Computed properties of LaMn2Ge2C (P4/mmm)

The starting structure is that of LaCr2Si2C (P4/mmm), with Cr replaced by Mn and Si replaced by Ge.

How was it computed?
VASP relaxed the cell in PBE, with PBE PAW potentials (C, Mn_pv, Ge_d, La), a 520 eV cutoff, Gaussian smearing of 0.1 eV. A copy was also relaxed with the machine-learned potential MACE-MPA-0.

Computing times, on virtual CPUs of a shared server
Method | k-points | One run
PBE (VASP) | 9×9×6 | 3.1 min on 12 CPUs
TPSS (VASP) | 9×9×6 | 37 min on 4 CPUs
MACE-MPA-0 | n/a | under 1 s on 1 CPU
One run is the wall time to compute the 6-atom cell from scratch, at fixed geometry with those k-points, plus any analysis of its bands, orbitals and charges, which differs between methods.

A machine-learned potential finds that this structure, once disturbed, distorts and gains at least 12 meV per atom. The density of states is a broadened average over interpolated bands, and can be 20% or more from the value at the Fermi level itself. The formation energy's elemental references include diamond-cubic C and antiferromagnetic fcc Mn. The spins were started parallel, and another order may lie lower.

What does the calculation predict?
Property | PBE | MACE-MPA-0
Formation energy (eV/atom) | −0.381 | −0.415
Spin moment per atom (μB) | 0.21 | n/a
Volume per atom (Å³) | 14.84 | 15.21
Bulk modulus (GPa) | n/a | 101
Density of states at E_F (states/eV per atom) | 0.66 | n/a

It has no band gap in PBE, and the states at the Fermi level are mainly Mn d.

What is known of its stability?
At 0 K, MACE-MPA-0 finds it unstable, with imaginary vibration in a supercell of 48 atoms (down to 86i cm⁻¹).

Where are the atoms?
The crystal is tetragonal, P4/mmm (No. 123), with a = 3.981 Å, c = 5.620 Å. Its sites are C 1b (0, 0, 1/2); Mn 2e (0, 1/2, 1/2); Ge 2h (1/2, 1/2, 0.235); La 1a (0, 0, 0).